Pb2SnSe2Te (Imm2)

The starting structure is that of PbSe (Fm-3m), with 1/3 of the Pb replaced by Sn and 1/3 of the Se replaced by Te in one ordered arrangement.

How was it computed?
We optimised the atoms and lattice with plane-wave PBEsol in GPAW, keeping the symmetry. We then ran the hybrid HSE06 (VASP) and GLLB-SC (GPAW) on the result. For comparison we relaxed it with the machine-learned potential PET-OMat-S.

Computing times, on virtual CPUs of a shared server
Method | k-points | One run
PBEsol (GPAW) | 6×6×6 | 8.4 min on 2 CPUs
GLLB-SC (GPAW) | 6×6×6 | 6.3 min on 2 CPUs
r2SCAN (VASP) | 6×6×6 | not given
HSE06 (VASP) | 3×3×3 | not given
PET-OMat-S | n/a | under 1 s on 1 CPU
One run is the wall time to compute the 6-atom cell from scratch, at fixed geometry with those k-points, plus any analysis of its bands, orbitals and charges, which differs between methods.

Spin-orbit coupling is left out of the properties listed below, though the crystal holds Pb and Te. A review of the runs doubts the band gap from PBEsol (GPAW), as the k-points may have missed a band edge, or a crossing of bands.

Where are the atoms?
{"space_group": "Imm2 (No. 44)", "abc_angstrom": [4.344, 6.18, 13.063], "angles": [90, 90, 90], "sites": [["Se", "2b", 0.5, 0, 0.4997], ["Se", "2b", 0.5, 0, 0.1688], ["Sn", "2a", 0, 0, 0.6578], ["Te", "2b", 0, 0.5, 0.3267], ["Pb", "2a", 0, 0, 0.0103], ["Pb", "2a", 0, 0, 0.3367]]}

Sn has 4 Se at 3.00 to 3.09 and 2 Te at 3.10 Å.

What does the calculation predict?
Property | Method and value
Band gap (eV) | PBEsol gives 0.10, HSE06 gives 0.32, GLLB-SC gives 0.29
Formation energy (eV/atom) | PBEsol gives −0.426, PET-OMat-S gives −0.459
Volume per atom (Å³) | PBEsol gives 29.23, PET-OMat-S gives 31.22
Highest TO phonon at Γ (cm⁻¹) | PBEsol gives 129, PET-OMat-S gives 121

The PBEsol gap is so narrow that the bands may be crossed or inverted. In VASP, PBEsol gives a band gap of 0.00 eV.

What is known of its stability?
The polar vibrations of monochalcogenides of Ge, Sn or Pb are sensitive to the pseudopotential, the basis and, with a narrow gap or none, the k-mesh. Under one functional, two programs can differ on them by tens of cm⁻¹, and even on whether the cell is stable, so a difference between methods needn't come from the functional. At 0 K, PBEsol finds it unstable, with imaginary vibration at the zone centre (down to 50i cm⁻¹).